CsMgRhCl6 (P312)

This crystal was derived from RbMgRhCl6 (P312) by replacing Rb by Cs.

How was it computed?
Structure relaxed by r2SCAN in our DFT code. Also run on that structure: G0W0@HSE06 (VASP). Relaxed separately: PBEsol (our DFT code).

Computing times, on virtual CPUs of a shared AMD EPYC server
Method | k-points | One run
r2SCAN (our DFT code) | 4×4×3 | 46 s on 1 CPU
PBEsol (our DFT code) | 4×4×3 | 24 s on 1 CPU
r2SCAN+D3(BJ) (our DFT code) | 4×4×3 | 24 s on 1 CPU
HSE06 (our DFT code) | 3×3×2 | 52 s on 1 CPU
N12-SX (VASP) | 3×3×2 | not given
G0W0@HSE06 (VASP) | 3×3×3 | not given
evGW0@PBEsol (VASP) | 3×3×3 | not given
G0W0+BSE (VASP) | 6×6×4 | not given
One run is the wall time to compute the 9-atom cell from scratch, at fixed geometry with those k-points, plus any analysis of its bands, orbitals and charges, which differs between methods. The time of a method with +BSE in its name includes its semilocal bands and screening, but not the run whose gap it borrows.

The G0W0@HSE06 gap is rough, as its basis and k-mesh aren't fully converged.

Where are the atoms?
The crystal is trigonal (P312). Its primitive cell in POSCAR format:
CsMgRhCl6
1.0
6.2858 0 0
-3.1429 5.4436 0
0 0 7.9352
Mg Cl Cs Rh
1 6 1 1
Direct
0.3333 0.6667 0.5
0.3708 0.0175 0.3288
0.9825 0.3533 0.3288
0.6467 0.6292 0.3288
0.9825 0.6292 0.6712
0.6467 0.0175 0.6712
0.3708 0.3533 0.6712
0 0 0
0.6667 0.3333 0.5

Cs has 6 Cl at 3.46 Å; Mg has 6 Cl at 2.50 Å; Rh has 6 Cl at 2.36 Å.

What is known of its stability?
At 0 K, r2SCAN finds no imaginary vibration at the zone centre.

What does the calculation predict?
Band gap (eV): r2SCAN gives 2.27, G0W0@HSE06 gives 5.04, PBEsol gives 1.91
Formation energy (eV/atom): r2SCAN gives −1.637, PBEsol gives −1.440
Volume per atom (Å³): r2SCAN gives 30.17, PBEsol gives 29.25
Mean static permittivity: r2SCAN gives 5.3, PBEsol gives 5.6
Bulk modulus (GPa): PBEsol gives 20
Mean electronic permittivity: r2SCAN gives 2.90, PBEsol gives 3.15

In r2SCAN the gap is nearly direct; the valence edge is mainly Rh d and Cl p; the conduction edge is mainly Rh d and Cl p. The self-consistent evGW0@PBEsol in the program VASP gives a band gap of 4.45 eV. Excitons were added by the Bethe-Salpeter equation (G0W0+BSE, in VASP), on r2SCAN bands moved rigidly to the gap of G0W0@HSE06. In tests, such excitons' binding energies lay 10 to 90% above those of published calculations. The ions are held still. In a polar crystal their screening weakens the real binding, at times severalfold if it is well under 1 eV. Too narrow a borrowed gap puts the excitons too low by as much, and an index too high. In G0W0+BSE, the lowest direct exciton's binding energy is 3.07 eV and the lowest bright exciton's energy is 4.24 eV. The binding energy counts from the smallest direct gap, and that exciton is dark or weak.